Computed properties of Pb3Ni2S5 (Cmmm)

This crystal was built from Sr3Fe2O5 (Cmmm) by replacing Fe by Ni, then replacing Sr by Pb, then replacing O by S.

Method
r2SCAN+rVV10: meta-GGA DFT (VASP), gave the structure
rev-vdW-DF2: plane-wave DFT (VASP), relaxed for itself

Computing times, on virtual CPUs of a shared AMD EPYC server
Method | k-points | One run
r2SCAN+rVV10 (VASP) | 8×7×7 | not given
rev-vdW-DF2 (VASP) | 8×7×7 | not given
PBEsol+DMFT (w2dynamics) | 10×8×8 | 17 min on 8 CPUs
One run is the wall time to compute the 10-atom cell from scratch, at fixed geometry with those k-points, plus any analysis of its bands, orbitals and charges, which differs between methods. DMFT's k-points and times are for primitive cells, which can have fewer atoms, and one run covers its bands and all the iterations of its loop.

A machine-learned potential finds that this structure, once disturbed, distorts and gains at least 47 meV per atom. The properties listed below are for a state with no moment on Ni. The formation energy's elemental references include the S8 molecule. The density of states is a broadened average over interpolated bands, and can be 20% or more from the value at the Fermi level itself.

Structure
{"space_group": "Cmmm (No. 65)", "abc_angstrom": [4.582, 23.798, 3.872], "angles": [90, 90, 90], "sites": [["S", "2c", 0, 0.5, 0.5], ["S", "4j", 0, 0.0973, 0.5], ["S", "4j", 0, 0.3128, 0.5], ["Ni", "4j", 0, 0.4048, 0.5], ["Pb", "2a", 0, 0, 0], ["Pb", "4i", 0, 0.1858, 0]]}

Properties
Property | r2SCAN+rVV10 | rev-vdW-DF2
Formation energy (eV/atom) | −0.413 | −0.377
Volume per atom (Å³) | 21.11 | 21.25
Density of states at E_F (states/eV per atom) | 0.55 | 0.62

It has no band gap in r2SCAN+rVV10, and the states at the Fermi level are mainly Ni d and S p. Dynamical mean-field theory (PBEsol+DMFT in w2dynamics; U = 8.9 eV and J = 0.93 eV on Ni d; a static U of 3 eV on S p) describes the paramagnet at 600 K. Such results depend on U and J, and some true Mott insulators stay metals. The paramagnet is a Fermi liquid. It has a mass enhancement of 1.3 and no large unscreened d moment.